Computed properties of In6As2Se3S (C2)

In6As2Se3S was built from Sc3AsS2 (Immm) by replacing Sc by In, then replacing 75% of the S by Se in an ordered pattern.

The geometry is from PBEsol (420 eV cutoff) under symmetry constraints. Values from the machine-learned potential PET-MAD-S 1.6 and r2SCAN follow a separate relaxation.

Computing times, on virtual CPUs of a shared AMD EPYC server
Method | k-points | One run
PBEsol | 6×5×6 | 2.4 min on 1 CPU
r2SCAN | 6×5×6 | 2.5 min on 1 CPU
PET-MAD-S 1.6 | n/a | under 1 s on 1 CPU
One run is the wall time to compute the 12-atom cell from scratch, at fixed geometry with those k-points, plus any analysis of its bands, orbitals and charges, which differs between methods.

The density of states is a broadened average over interpolated bands, and can be 20% or more from the value at the Fermi level itself.

data_In6As2Se3S
_symmetry_space_group_name_H-M 'C2'
_symmetry_Int_Tables_number 5
_cell_length_a 6.968
_cell_length_b 12.128
_cell_length_c 6.968
_cell_angle_alpha 90
_cell_angle_beta 109.2
_cell_angle_gamma 90
loop_
_atom_site_label
_atom_site_fract_x
_atom_site_fract_y
_atom_site_fract_z
Se1 0 0.9231 0.5
S1 0 0.4235 0
Se2 0 0.5765 0.5
Se3 0 0.0761 0
In1 0.2457 0.254 0.2467
In2 0.2456 0.5879 0.2469
In3 0.2433 0.4088 0.7532
As1 0 0.2492 0.5
As2 0 0.7501 0

At 0 K, PBEsol finds no imaginary vibration at the zone centre.

Volume per atom (Å³): PBEsol gives 23.17, PET-MAD-S 1.6 gives 23.89, r2SCAN gives 23.75
Bulk modulus (GPa): PBEsol gives 66, PET-MAD-S 1.6 gives 57, r2SCAN gives 64
Density of states within 0.4 eV of E_F (states/eV per atom): PBEsol gives 0.28, r2SCAN gives 0.27
Shear modulus (GPa): PBEsol gives 32, PET-MAD-S 1.6 gives 30, r2SCAN gives 32
Debye temperature from elasticity (K): PBEsol gives 255, PET-MAD-S 1.6 gives 247, r2SCAN gives 257

It has no band gap in PBEsol.